Crystal record: Sc4CTeS (Imma)

Sc4CTeS was derived from Y4CS2 (Cmmm) by replacing 50% of the S by Se in an ordered pattern, then replacing Y by Sc, then replacing Se by Te.

Method
r2SCAN: meta-GGA DFT (VASP), gave the structure
PBEsol: plane-wave DFT (Quantum ESPRESSO), relaxed for itself
MACE-MPA-0: machine-learned potential, relaxed for itself

Computing times, on virtual CPUs of a shared Intel Xeon server
Method | k-points | One run
r2SCAN (VASP) | 6×6×6 | not given
PBEsol (Quantum ESPRESSO) | 6×6×6 | 5 min on 8 CPUs
mTASK (VASP) | 6×6×6 | not given
MACE-MPA-0 | n/a | under 1 s on 1 CPU
One run is the wall time to compute the 14-atom cell from scratch, at fixed geometry with those k-points, plus any analysis of its bands, orbitals and charges, which differs between methods.

The formation energy's elemental references include diamond-cubic C and the S8 molecule. The density of states is a broadened average over interpolated bands, and can be 20% or more from the value at the Fermi level itself.

Structure
The crystal is orthorhombic (Imma). Its primitive cell in POSCAR format:
Sc4CTeS
1.0
0 0 -7.3543
-3.966 -5.3721 -3.6772
-3.966 5.3721 -3.6772
C Te S Sc
2 2 2 8
Direct
0.25 0.5 0.5
0.75 0.5 0.5
0.25 0.5 0
0.25 0 0.5
0.75 0.5 0
0.75 0 0.5
0.3189 0.6811 0.6811
0.8068 0.6932 0.6932
0.6932 0.3068 0.3068
0.1811 0.3189 0.3189
0.25 0.708 0.292
0.75 0.708 0.292
0.25 0.292 0.708
0.75 0.292 0.708

Stability
At 0 K, MACE-MPA-0 finds no imaginary vibration at the zone centre.

Properties
Property | r2SCAN | PBEsol | MACE-MPA-0
Formation energy (eV/atom) | −1.074 | −0.977 | −0.942
Volume per atom (Å³) | 22.38 | 21.55 | 22.53
Bulk modulus (GPa) | n/a | n/a | 47
Density of states within 0.4 eV of E_F (states/eV per atom) | 0.61 | 0.62 | n/a

It has no band gap in r2SCAN, and the states at the Fermi level are mainly Sc d. r2SCAN in the program GPAW has no result, as it didn't converge within the allowed steps.